Relaxed structures: CH8N4O4S

In CH8N4O4S, every S atom was replaced by Se or Te. Each began in the structure of CH8N4O4S, and the atoms and the lattice relaxed within its symmetry.

CH8N4O4S (P-1), relaxed in r2SCAN+D3(BJ):
{"group": "P-1", "cell": {"a": 5.887, "b": 7.37, "c": 7.656, "alpha": 106.72, "beta": 102.36, "gamma": 94.55}, "sites": [["C", "2i", 0.1692, 0.9076, 0.7488], ["H", "2i", 0.0884, 0.252, 0.188], ["H", "2i", 0.0975, 0.1434, 0.6671], ["H", "2i", 0.1421, 0.0282, 0.2099], ["H", "2i", 0.165, 0.5334, 0.7428], ["H", "2i", 0.2754, 0.6914, 0.9678], ["H", "2i", 0.3836, 0.0936, 0.6851], ["H", "2i", 0.4182, 0.7626, 0.6522], ["H", "2i", 0.462, 0.5844, 0.8442], ["N", "2i", 0.0315, 0.1276, 0.209], ["N", "2i", 0.2172, 0.0553, 0.6909], ["N", "2i", 0.3032, 0.6406, 0.8322], ["N", "2i", 0.345, 0.7993, 0.7676], ["O", "2i", 0.0569, 0.6488, 0.3649], ["O", "2i", 0.26, 0.4615, 0.1475], ["O", "2i", 0.2657, 0.7995, 0.1893], ["O", "2i", 0.4839, 0.6975, 0.4398], ["S", "2i", 0.2667, 0.6513, 0.2878]]}

CH8N4O4S (P-1), relaxed in rVV10:
{"group": "P-1", "cell": {"a": 6.053, "b": 7.321, "c": 7.775, "alpha": 106.34, "beta": 102.24, "gamma": 95.39}, "sites": [["C", "2i", 0.1709, 0.9149, 0.7459], ["H", "2i", 0.0787, 0.2455, 0.1817], ["H", "2i", 0.0923, 0.1505, 0.6621], ["H", "2i", 0.1305, 0.0192, 0.2043], ["H", "2i", 0.1709, 0.5368, 0.7451], ["H", "2i", 0.2839, 0.6978, 0.9666], ["H", "2i", 0.369, 0.1014, 0.6637], ["H", "2i", 0.4149, 0.771, 0.6486], ["H", "2i", 0.4651, 0.5917, 0.841], ["N", "2i", 0.0225, 0.1198, 0.2051], ["N", "2i", 0.2117, 0.0626, 0.6827], ["N", "2i", 0.3087, 0.6465, 0.8309], ["N", "2i", 0.3444, 0.8075, 0.7634], ["O", "2i", 0.0566, 0.6429, 0.3607], ["O", "2i", 0.2602, 0.7972, 0.1813], ["O", "2i", 0.2611, 0.4538, 0.1476], ["O", "2i", 0.4782, 0.7029, 0.4367], ["S", "2i", 0.2637, 0.6484, 0.2833]]}

CH8N4O4Se (P-1), relaxed in rVV10:
{"group": "P-1", "cell": {"a": 6.28, "b": 7.351, "c": 7.944, "alpha": 107.12, "beta": 104.43, "gamma": 95.97}, "sites": [["C", "2i", 0.1845, 0.9289, 0.7492], ["H", "2i", 0.0466, 0.2221, 0.1662], ["H", "2i", 0.1009, 0.1573, 0.66], ["H", "2i", 0.1045, 0.005, 0.2006], ["H", "2i", 0.1869, 0.5522, 0.7469], ["H", "2i", 0.2996, 0.7161, 0.9692], ["H", "2i", 0.3607, 0.1023, 0.6479], ["H", "2i", 0.4266, 0.7926, 0.6628], ["H", "2i", 0.4766, 0.6149, 0.8487], ["N", "2i", 0.0029, 0.8978, 0.8018], ["N", "2i", 0.2158, 0.0693, 0.6782], ["N", "2i", 0.323, 0.6657, 0.8357], ["N", "2i", 0.3541, 0.8263, 0.771], ["O", "2i", 0.0356, 0.6341, 0.3634], ["O", "2i", 0.2557, 0.806, 0.1717], ["O", "2i", 0.2565, 0.4232, 0.1342], ["O", "2i", 0.4972, 0.7157, 0.46], ["Se", "2i", 0.2598, 0.6419, 0.2837]]}

CH8N4O4Te (P-1), relaxed in rVV10:
{"group": "P-1", "cell": {"a": 6.843, "b": 7.122, "c": 7.948, "alpha": 106.93, "beta": 107.43, "gamma": 97.48}, "sites": [["C", "2i", 0.1956, 0.9771, 0.7503], ["H", "2i", 0.026, 0.8352, 0.8738], ["H", "2i", 0.0726, 0.9749, 0.1953], ["H", "2i", 0.1005, 0.2062, 0.6618], ["H", "2i", 0.1928, 0.5909, 0.7265], ["H", "2i", 0.3103, 0.7404, 0.9581], ["H", "2i", 0.3202, 0.1401, 0.6112], ["H", "2i", 0.4365, 0.8643, 0.6811], ["H", "2i", 0.471, 0.6523, 0.8351], ["N", "2i", 0.0339, 0.9343, 0.8045], ["N", "2i", 0.2083, 0.1173, 0.6713], ["N", "2i", 0.3284, 0.7036, 0.8242], ["N", "2i", 0.3584, 0.8824, 0.7775], ["O", "2i", 0.0426, 0.5972, 0.3626], ["O", "2i", 0.2276, 0.7927, 0.1381], ["O", "2i", 0.2898, 0.3794, 0.1262], ["O", "2i", 0.4885, 0.2502, 0.5123], ["Te", "2i", 0.2665, 0.6217, 0.2782]]}

CH8N4O4Se (P-1), held on the lattice of CH8N4O4S, relaxed in r2SCAN+D3(BJ):
{"group": "P-1", "cell": {"a": 5.932, "b": 7.321, "c": 7.673, "alpha": 106.64, "beta": 102.33, "gamma": 94.74}, "sites": [["C", "2i", 0.1843, 0.9144, 0.7478], ["H", "2i", 0.0626, 0.2357, 0.17], ["H", "2i", 0.1097, 0.1445, 0.6536], ["H", "2i", 0.1231, 0.0185, 0.2087], ["H", "2i", 0.1882, 0.5416, 0.7479], ["H", "2i", 0.2832, 0.706, 0.9731], ["H", "2i", 0.3909, 0.0924, 0.6702], ["H", "2i", 0.4383, 0.7715, 0.661], ["H", "2i", 0.4806, 0.6025, 0.8615], ["N", "2i", 0.0116, 0.1172, 0.2045], ["N", "2i", 0.2256, 0.0533, 0.6752], ["N", "2i", 0.3198, 0.653, 0.8408], ["N", "2i", 0.3617, 0.8105, 0.7736], ["O", "2i", 0.0284, 0.6398, 0.3759], ["O", "2i", 0.2426, 0.4347, 0.1235], ["O", "2i", 0.2628, 0.8136, 0.1865], ["O", "2i", 0.4982, 0.3115, 0.5493], ["Se", "2i", 0.2572, 0.6421, 0.288]]}

CH8N4O4Se (P-1), held on the lattice of CH8N4O4S, relaxed in rVV10:
{"group": "P-1", "cell": {"a": 6.058, "b": 7.325, "c": 7.767, "alpha": 106.3, "beta": 102.19, "gamma": 95.47}, "sites": [["C", "2i", 0.1839, 0.9194, 0.7475], ["H", "2i", 0.0594, 0.2319, 0.1664], ["H", "2i", 0.1065, 0.1493, 0.6517], ["H", "2i", 0.1187, 0.0141, 0.2063], ["H", "2i", 0.192, 0.5448, 0.7517], ["H", "2i", 0.2895, 0.711, 0.975], ["H", "2i", 0.3825, 0.0981, 0.661], ["H", "2i", 0.4358, 0.7787, 0.6612], ["H", "2i", 0.4828, 0.609, 0.8613], ["N", "2i", 0.008, 0.1124, 0.2018], ["N", "2i", 0.2213, 0.0578, 0.6714], ["N", "2i", 0.3233, 0.6582, 0.8424], ["N", "2i", 0.3605, 0.8174, 0.7733], ["O", "2i", 0.0256, 0.6362, 0.3743], ["O", "2i", 0.2426, 0.429, 0.122], ["O", "2i", 0.2666, 0.8163, 0.1856], ["O", "2i", 0.4997, 0.3107, 0.5467], ["Se", "2i", 0.2566, 0.6401, 0.2876]]}
